Relaxed structures: Ca2LaFeO6

One point defect at a time was put into Ca2LaFeO6: Ca-on-La antisite; H interstitial. The perfect cell has 40 atoms. Its lattice was held, and the atoms relaxed.

A neutral Ca-on-La antisite in Ca2LaFeO6 (R-3), 40-atom cell, spin-polarized, not the ground state, relaxed in r2SCAN:
{"group": "R-3", "cell": {"a": 11.659, "c": 13.451}, "sites": [["Ca", "3a", 0, 0, 0], ["Ca", "6c", 0, 0, 0.2689], ["Ca", "18f", 0.0098, 0.5045, 0.7241], ["Fe", "3b", 0, 0, 0.5], ["Fe", "9d", 0, 0.5, 0.5], ["La", "9e", 0, 0.5, 0], ["O", "18f", 0.0112, 0.1349, 0.4185], ["O", "18f", 0.0192, 0.6397, 0.4201], ["O", "18f", 0.029, 0.2156, 0.7514], ["O", "18f", 0.0503, 0.8578, 0.9133]]}

A neutral Ca-on-La antisite in Ca2LaFeO6 (R-3), 40-atom cell, spin-polarized, not the ground state, relaxed in PBEsol:
{"group": "R-3", "cell": {"a": 11.594, "c": 13.361}, "sites": [["Ca", "3a", 0, 0, 0], ["Ca", "6c", 0, 0, 0.2708], ["Ca", "18f", 0.0089, 0.5038, 0.7236], ["Fe", "3b", 0, 0, 0.5], ["Fe", "9d", 0, 0.5, 0.5], ["La", "9e", 0, 0.5, 0], ["O", "18f", 0.0123, 0.1359, 0.4181], ["O", "18f", 0.019, 0.6402, 0.4198], ["O", "18f", 0.0288, 0.2149, 0.751], ["O", "18f", 0.05, 0.8573, 0.9136]]}

A neutral Ca-on-La antisite in Ca2LaFeO6 (R-3), 40-atom cell, spin-polarized, not the ground state, relaxed in r2SCAN+rVV10:
{"group": "R-3", "cell": {"a": 11.623, "c": 13.383}, "sites": [["Ca", "3a", 0, 0, 0], ["Ca", "6c", 0, 0, 0.2668], ["Ca", "18f", 0.0104, 0.5048, 0.7251], ["Fe", "3b", 0, 0, 0.5], ["Fe", "9d", 0, 0.5, 0.5], ["La", "9e", 0, 0.5, 0], ["O", "18f", 0.0104, 0.1347, 0.4185], ["O", "18f", 0.0192, 0.6402, 0.4205], ["O", "18f", 0.029, 0.2157, 0.7511], ["O", "18f", 0.0504, 0.8587, 0.9131]]}

A neutral H interstitial in Ca2LaFeO6 (R-3), 40-atom cell, spin-polarized, not the ground state, relaxed in r2SCAN:
41
Lattice="0 -6.7313 -4.4836 -5.8295 3.3657 -4.4836 5.8295 3.3657 -4.4836" pbc="T T T"
La -0.005 -0.015 -13.397
Fe -2.762 -1.504 -11.21
O 1.441 -1.859 -10.15
O -2.209 -0.084 -10.077
O 0.828 2.101 -10.118
Ca -0.006 0.001 -9.665
Ca -2.88 -1.658 -8.244
Ca 2.933 -1.642 -8.171
Ca 0.031 3.335 -8.163
O -1.482 5.076 -8.009
O -3.799 -3.854 -7.87
O 2.094 -3.837 -7.872
O -0.573 -1.375 -7.821
O 5.204 -1.412 -7.83
O -4.369 0.143 -7.788
O 1.54 0.219 -7.776
O 2.372 3.572 -7.779
O -0.899 1.256 -7.74
Fe 0.008 0.007 -6.71
Fe 5.785 -0.017 -6.705
O -2.298 -3.656 -5.692
O 4.251 -0.218 -5.665
O -1.55 -0.146 -5.679
O -1.887 3.949 -5.674
O 3.926 3.878 -5.702
O 1.444 -5.19 -5.606
O 0.834 -1.258 -5.628
O -5.288 1.299 -5.565
O 0.667 1.334 -5.57
Ca 2.995 1.767 -5.623
Ca -2.926 1.758 -5.39
Ca -0.007 -3.41 -5.224
La -2.955 -1.691 -4.638
La 2.866 -1.618 -4.452
La 0.056 3.346 -4.47
Ca -0.212 -0.054 -3.739
O -1.433 1.89 -3.405
O -1.035 -2.173 -3.283
O 1.89 -0.24 -2.843
Fe -2.893 1.683 -2.286
H 1.605 0.38 -2.111

A neutral H interstitial in Ca2LaFeO6 (R-3), 40-atom cell, spin-polarized, not the ground state, relaxed in PBEsol:
41
Lattice="0 -6.6936 -4.4537 -5.7969 3.3468 -4.4537 5.7969 3.3468 -4.4537" pbc="T T T"
La -0.017 -0.017 -13.3
Fe -2.782 -1.571 -11.109
O -2.235 -0.219 -10.103
O 0.869 2.125 -10.056
O 1.412 -1.879 -10.049
Ca 0.033 -0.015 -9.642
Ca -2.889 -1.691 -8.114
Ca 2.904 -1.646 -8.144
Ca 0.036 3.297 -8.132
O -3.809 -3.824 -7.767
O 2.069 -3.828 -7.785
O -0.595 -1.389 -7.787
O 5.183 -1.4 -7.756
O -4.314 0.183 -7.77
O 1.509 0.192 -7.763
O -0.924 1.212 -7.784
O -1.433 5.075 -7.835
O 2.34 3.578 -7.75
Fe -0.009 -0.003 -6.702
Fe 5.765 0.003 -6.669
O -1.55 -0.176 -5.651
O 1.426 -5.208 -5.565
O -2.294 -3.636 -5.621
O 0.878 -1.236 -5.599
O 4.245 -0.184 -5.582
O -5.223 1.386 -5.575
O 0.597 1.379 -5.601
O 3.857 3.818 -5.606
O -1.936 3.873 -5.581
Ca 2.913 1.735 -5.406
Ca -0.018 -3.376 -5.19
Ca -2.901 1.69 -5.228
La -2.928 -1.691 -4.53
La 2.872 -1.664 -4.452
La 0.033 3.325 -4.424
Ca -0.172 -0.049 -3.781
O -0.982 -2.153 -3.293
O -1.404 1.854 -3.341
O 2.079 0.141 -3.055
H 1.579 0.416 -2.199
Fe -2.888 1.659 -2.234

A neutral H interstitial in Ca2LaFeO6 (R-3), 40-atom cell, spin-polarized, not the ground state, relaxed in r2SCAN+rVV10:
41
Lattice="0 -6.7105 -4.461 -5.8114 3.3552 -4.461 5.8114 3.3552 -4.461" pbc="T T T"
La -0.011 -0.025 -13.322
Fe -2.756 -1.503 -11.163
O 1.435 -1.85 -10.099
O 0.819 2.088 -10.067
O -2.201 -0.073 -10.044
Ca -0.007 -0.001 -9.621
Ca -2.874 -1.651 -8.204
Ca 2.928 -1.63 -8.098
Ca 0.039 3.319 -8.105
O -1.493 5.035 -7.995
O -3.785 -3.837 -7.828
O 2.087 -3.816 -7.832
O -0.573 -1.37 -7.778
O 5.195 -1.407 -7.798
O -4.346 0.144 -7.745
O 1.541 0.228 -7.733
O -0.898 1.255 -7.699
O 2.37 3.552 -7.737
Fe 0.011 0.01 -6.671
Fe 5.766 -0.019 -6.673
O -2.284 -3.651 -5.658
O 4.229 -0.229 -5.657
O -1.876 3.939 -5.653
O 3.921 3.862 -5.677
O 1.435 -5.173 -5.574
O 0.835 -1.255 -5.599
O -1.543 -0.136 -5.647
Ca 2.986 1.756 -5.636
O -5.273 1.288 -5.53
O 0.67 1.331 -5.537
Ca -2.918 1.756 -5.368
Ca -0.001 -3.4 -5.21
La -2.944 -1.686 -4.634
La 2.858 -1.604 -4.419
La 0.059 3.339 -4.446
Ca -0.219 -0.05 -3.702
O -1.427 1.89 -3.388
O -1.036 -2.163 -3.267
O 1.873 -0.244 -2.808
Fe -2.881 1.676 -2.271
H 1.589 0.386 -2.079
